Relaxed structures: Rb2SeBr6

A uniaxial stress strained Rb2SeBr6 along [111]. Positive strain is tensile. The atoms and the rest of the lattice relaxed, so that the only stress is the imposed one.

Rb2SeBr6 (Fm-3m), -2.4% uniaxial strain along [111], relaxed in HSE06 (VASP):
{"group": "R-3m", "cell": {"a": 7.641, "c": 18.172}, "sites": [["Br", "18h", 0.0164, 0.5082, 0.7477], ["Rb", "6c", 0, 0, 0.2514], ["Se", "3a", 0, 0, 0]]}

Rb2SeBr6 (Fm-3m), -2.4% uniaxial strain along [111], relaxed in PBEsol (VASP):
{"group": "R-3m", "cell": {"a": 7.448, "c": 17.697}, "sites": [["Br", "18h", 0.0072, 0.5036, 0.75], ["Rb", "6c", 0, 0, 0.2515], ["Se", "3a", 0, 0, 0]]}

Rb2SeBr6 (Fm-3m), -2.4% uniaxial strain along [111], relaxed in r2SCAN (VASP):
{"group": "R-3m", "cell": {"a": 7.556, "c": 17.956}, "sites": [["Br", "18h", 0.01, 0.505, 0.7492], ["Rb", "6c", 0, 0, 0.2515], ["Se", "3a", 0, 0, 0]]}

Rb2SeBr6 (Fm-3m), -1.2% uniaxial strain along [111], relaxed in HSE06 (VASP):
{"group": "R-3m", "cell": {"a": 7.617, "c": 18.396}, "sites": [["Br", "18h", 0.0157, 0.5078, 0.747], ["Rb", "6c", 0, 0, 0.2506], ["Se", "3a", 0, 0, 0]]}

Rb2SeBr6 (Fm-3m), -1.2% uniaxial strain along [111], relaxed in PBEsol (VASP):
{"group": "R-3m", "cell": {"a": 7.424, "c": 17.915}, "sites": [["Br", "18h", 0.0065, 0.5033, 0.7492], ["Rb", "6c", 0, 0, 0.2507], ["Se", "3a", 0, 0, 0]]}

Rb2SeBr6 (Fm-3m), -1.2% uniaxial strain along [111], relaxed in r2SCAN (VASP):
{"group": "R-3m", "cell": {"a": 7.532, "c": 18.177}, "sites": [["Br", "18h", 0.0093, 0.5047, 0.7485], ["Rb", "6c", 0, 0, 0.2507], ["Se", "3a", 0, 0, 0]]}

Rb2SeBr6 (Fm-3m), +1.2% uniaxial strain along [111], relaxed in HSE06 (VASP):
{"group": "R-3m", "cell": {"a": 7.576, "c": 18.842}, "sites": [["Br", "18h", 0.0144, 0.5072, 0.7454], ["Rb", "6c", 0, 0, 0.2495], ["Se", "3a", 0, 0, 0]]}

Rb2SeBr6 (Fm-3m), +1.2% uniaxial strain along [111], relaxed in PBEsol (VASP):
{"group": "R-3m", "cell": {"a": 7.384, "c": 18.35}, "sites": [["Br", "18h", 0.0054, 0.5027, 0.7478], ["Rb", "6c", 0, 0, 0.2494], ["Se", "3a", 0, 0, 0]]}

Rb2SeBr6 (Fm-3m), +1.2% uniaxial strain along [111], relaxed in r2SCAN (VASP):
{"group": "R-3m", "cell": {"a": 7.493, "c": 18.619}, "sites": [["Br", "18h", 0.0083, 0.5041, 0.7471], ["Rb", "6c", 0, 0, 0.2495], ["Se", "3a", 0, 0, 0]]}

Rb2SeBr6 (Fm-3m), +2.4% uniaxial strain along [111], relaxed in HSE06 (VASP):
{"group": "R-3m", "cell": {"a": 7.56, "c": 19.066}, "sites": [["Br", "18h", 0.014, 0.507, 0.7447], ["Rb", "6c", 0, 0, 0.2493], ["Se", "3a", 0, 0, 0]]}

Rb2SeBr6 (Fm-3m), +2.4% uniaxial strain along [111], relaxed in PBEsol (VASP):
{"group": "R-3m", "cell": {"a": 7.368, "c": 18.568}, "sites": [["Br", "18h", 0.005, 0.5025, 0.747], ["Rb", "6c", 0, 0, 0.2489], ["Se", "3a", 0, 0, 0]]}

Rb2SeBr6 (Fm-3m), +2.4% uniaxial strain along [111], relaxed in r2SCAN (VASP):
{"group": "R-3m", "cell": {"a": 7.477, "c": 18.84}, "sites": [["Br", "18h", 0.0079, 0.5039, 0.7464], ["Rb", "6c", 0, 0, 0.2491], ["Se", "3a", 0, 0, 0]]}

Rb2SeBr6 (Fm-3m), +2.4% uniaxial strain along [111], other dimensions held, relaxed in HSE06 (VASP):
{"group": "R-3m", "cell": {"a": 7.601, "c": 19.066}, "sites": [["Br", "18h", 0.0154, 0.5077, 0.7446], ["Rb", "6c", 0, 0, 0.2496], ["Se", "3a", 0, 0, 0]]}

Rb2SeBr6 (Fm-3m), +2.4% uniaxial strain along [111], other dimensions held, relaxed in PBEsol (VASP):
{"group": "R-3m", "cell": {"a": 7.403, "c": 18.568}, "sites": [["Br", "18h", 0.0062, 0.5031, 0.747], ["Rb", "6c", 0, 0, 0.2492], ["Se", "3a", 0, 0, 0]]}

Rb2SeBr6 (Fm-3m), +2.4% uniaxial strain along [111], other dimensions held, relaxed in r2SCAN (VASP):
{"group": "R-3m", "cell": {"a": 7.511, "c": 18.84}, "sites": [["Br", "18h", 0.009, 0.5045, 0.7464], ["Rb", "6c", 0, 0, 0.2493], ["Se", "3a", 0, 0, 0]]}
